Crystal record: MoNi (P4/nmm)

The starting structure is that of TiCu (P4/nmm), with Ti replaced by Mo and Cu replaced by Ni.

How was it computed?
We optimised the atoms and lattice with plane-wave PBE in Quantum ESPRESSO, keeping the symmetry. For comparison we relaxed it with the machine-learned potential PET-OMat-S.

Computing times, on virtual CPUs of a shared server
Method | k-points | One run
PBE (Quantum ESPRESSO) | 12×12×7 | 72 s on 6 CPUs
r2SCAN (VASP) | 12×12×7 | not given
PET-OMat-S | n/a | under 1 s on 1 CPU
One run is the wall time to compute the 4-atom cell from scratch, at fixed geometry with those k-points, plus any analysis of its bands, orbitals and charges, which differs between methods.

The density of states is a broadened average over interpolated bands, and can be 20% or more from the value at the Fermi level itself. The properties listed below are for a state with no moment on Ni. The Fermi velocity is from interpolated bands, which at times puts it 10 to 20% too low.

Where are the atoms?
The crystal is tetragonal (P4/nmm). Its primitive cell in fractional coordinates:
a, b, c = 3.14, 3.14, 5.431 Å; α, β, γ = 90°, 90°, 90°
Ni 0 0.5 0.8868
Ni 0.5 0 0.1132
Mo 0 0.5 0.3598
Mo 0.5 0 0.6402

What is known of its stability?
At 0 K, PBE in the program VASP finds it unstable, with imaginary vibration at the zone centre (down to 28i cm⁻¹). In PBE it is unstable against its elements.

What does the calculation predict?
Formation energy (eV/atom): PBE gives 0.076, PET-OMat-S gives 0.069
Volume per atom (Å³): PBE gives 13.38, PET-OMat-S gives 13.35
Density of states at E_F (states/eV per atom): PBE gives 1.26
Highest phonon at Γ (cm⁻¹): PET-OMat-S gives 226
Mean Fermi velocity (10⁵ m/s): PBE gives 2.1

It has no band gap in PBE, and the states at the Fermi level are mainly Mo d and Ni d.